Relaxed structures: K4ZnBi2

In K4ZnBi2, every Bi atom was replaced by P, As or Sb. Each began in the structure of K4ZnBi2, and the atoms and the lattice relaxed within its symmetry.

K4ZnBi2 (C2221), relaxed in WC (SIESTA):
{"group": "C222_1", "cell": {"a": 6.208, "b": 10.446, "c": 17.035}, "sites": [["Bi", "8c", 0.1149, 0.1728, 0.896], ["K", "4a", 0.1194, 0.5, 0], ["K", "4b", 0, 0.497, 0.25], ["K", "8c", 0.105, 0.1651, 0.1073], ["Zn", "4b", 0, 0.1656, 0.75]]}

K4ZnP2 (C2221), relaxed in r2SCAN (VASP):
{"group": "C222_1", "cell": {"a": 5.701, "b": 9.757, "c": 15.791}, "sites": [["K", "4a", 0.0592, 0.5, 0], ["K", "4b", 0, 0.4981, 0.25], ["K", "8c", 0.0537, 0.1652, 0.0964], ["P", "8c", 0.0598, 0.1699, 0.8869], ["Zn", "4b", 0, 0.1676, 0.75]]}

K4ZnP2 (C2221), relaxed in PBEsol (GPAW):
{"group": "C222_1", "cell": {"a": 5.646, "b": 9.672, "c": 15.651}, "sites": [["K", "4a", 0.0573, 0.5, 0], ["K", "4b", 0, 0.4984, 0.25], ["K", "8c", 0.0521, 0.1654, 0.0975], ["P", "8c", 0.0588, 0.1694, 0.8885], ["Zn", "4b", 0, 0.167, 0.75]]}

K4ZnP2 (C2221), relaxed in WC (SIESTA):
{"group": "C222_1", "cell": {"a": 5.716, "b": 9.628, "c": 15.581}, "sites": [["K", "4a", 0.0892, 0.5, 0], ["K", "4b", 0, 0.4964, 0.25], ["K", "8c", 0.0785, 0.1636, 0.0981], ["P", "8c", 0.0863, 0.173, 0.8885], ["Zn", "4b", 0, 0.1668, 0.75]]}

K4ZnAs2 (C2221), relaxed in r2SCAN (VASP):
{"group": "C222_1", "cell": {"a": 5.835, "b": 9.94, "c": 16.152}, "sites": [["As", "8c", 0.0749, 0.1706, 0.8887], ["K", "4a", 0.0749, 0.5, 0], ["K", "4b", 0, 0.4985, 0.25], ["K", "8c", 0.0674, 0.1651, 0.0977], ["Zn", "4b", 0, 0.1667, 0.75]]}

K4ZnAs2 (C2221), relaxed in PBEsol (GPAW):
{"group": "C222_1", "cell": {"a": 5.785, "b": 9.856, "c": 16.014}, "sites": [["As", "8c", 0.0737, 0.1708, 0.8903], ["K", "4a", 0.0729, 0.5, 0], ["K", "4b", 0, 0.4975, 0.25], ["K", "8c", 0.0659, 0.1649, 0.0991], ["Zn", "4b", 0, 0.1672, 0.75]]}

K4ZnAs2 (C2221), relaxed in WC (SIESTA):
{"group": "C222_1", "cell": {"a": 5.852, "b": 9.815, "c": 15.938}, "sites": [["As", "8c", 0.0993, 0.1745, 0.8905], ["K", "4a", 0.1026, 0.5, 0], ["K", "4b", 0, 0.4952, 0.25], ["K", "8c", 0.0901, 0.163, 0.0997], ["Zn", "4b", 0, 0.1672, 0.75]]}

K4ZnSb2 (C2221), relaxed in PBEsol (GPAW):
{"group": "C222_1", "cell": {"a": 6.112, "b": 10.256, "c": 16.836}, "sites": [["K", "4a", 0.1076, 0.5, 0], ["K", "4b", 0, 0.4965, 0.25], ["K", "8c", 0.0976, 0.1639, 0.1015], ["Sb", "8c", 0.1065, 0.1745, 0.8912], ["Zn", "4b", 0, 0.1671, 0.75]]}

K4ZnSb2 (C2221), relaxed in WC (SIESTA):
{"group": "C222_1", "cell": {"a": 6.125, "b": 10.281, "c": 16.817}, "sites": [["K", "4a", 0.1187, 0.5, 0], ["K", "4b", 0, 0.496, 0.25], ["K", "8c", 0.1054, 0.1643, 0.1034], ["Sb", "8c", 0.1147, 0.1741, 0.8928], ["Zn", "4b", 0, 0.1668, 0.75]]}
